Relaxed structures: ZrSn2

Films of ZrSn2 with (010) faces were cut to different thicknesses. Each has the bulk's composition, and bare surfaces. Indices refer to the conventional cell of the ordered crystal (Fddd). The in-plane lattice was held at the bulk's, and all atoms relaxed.

ZrSn2 (Fddd), relaxed in PBE (GPAW):
{"group": "Fddd", "origin": 2, "cell": {"a": 5.706, "b": 9.663, "c": 10.0}, "sites": [["Sn", "16f", 0.125, 0.2947, 0.125], ["Zr", "8b", 0.125, 0.125, 0.625]]}

The (010) surface of ZrSn2 (Fddd), 4.8 Å film, relaxed in PBE (GPAW):
6
Lattice="5.7059 0 0 -2.8529 4.9998 0 0 0 16.9762" pbc="T T F"
Sn -1.426 2.5 6.485
Zr 0 0 7.434
Sn 1.426 2.5 8.106
Sn 2.853 0 8.87
Zr -1.426 2.5 9.542
Sn 0 0 10.491

The (010) surface of ZrSn2 (Fddd), 7.3 Å film, relaxed in PBE (GPAW):
9
Lattice="5.7059 0 0 -2.8529 4.9998 0 0 0 19.3995" pbc="T T F"
Sn -1.426 2.5 6.59
Zr 0 0 7.634
Sn 1.426 2.5 7.922
Sn 2.853 0 8.659
Zr -1.426 2.5 9.7
Sn 0 0 10.74
Sn 1.426 2.5 11.478
Zr 2.853 0 11.766
Sn -1.426 2.5 12.809

The (010) surface of ZrSn2 (Fddd), 9.7 Å film, relaxed in PBE (GPAW):
12
Lattice="5.7059 0 0 -2.8529 4.9998 0 0 0 21.8229" pbc="T T F"
Sn -1.426 2.5 6.642
Zr 0 0 7.477
Sn 1.426 2.5 7.891
Sn 2.853 0 8.729
Zr -1.426 2.5 9.863
Sn 0 0 10.537
Sn 1.426 2.5 11.286
Zr 2.853 0 11.96
Sn -1.426 2.5 13.094
Sn 0 0 13.932
Zr 1.426 2.5 14.346
Sn 2.853 0 15.181

The (010) surface of ZrSn2 (Fddd), 12.1 Å film, relaxed in PBE (GPAW):
15
Lattice="5.7059 0 0 -2.8529 4.9998 0 0 0 24.2463" pbc="T T F"
Sn -1.426 2.5 6.559
Zr 0 0 7.451
Sn 1.426 2.5 7.897
Sn 2.853 0 8.767
Zr -1.426 2.5 9.731
Sn 0 0 10.51
Sn 1.426 2.5 11.307
Zr 2.853 0 12.123
Sn -1.426 2.5 12.939
Sn 0 0 13.736
Zr 1.426 2.5 14.515
Sn 2.853 0 15.48
Sn -1.426 2.5 16.35
Zr 0 0 16.795
Sn 1.426 2.5 17.688
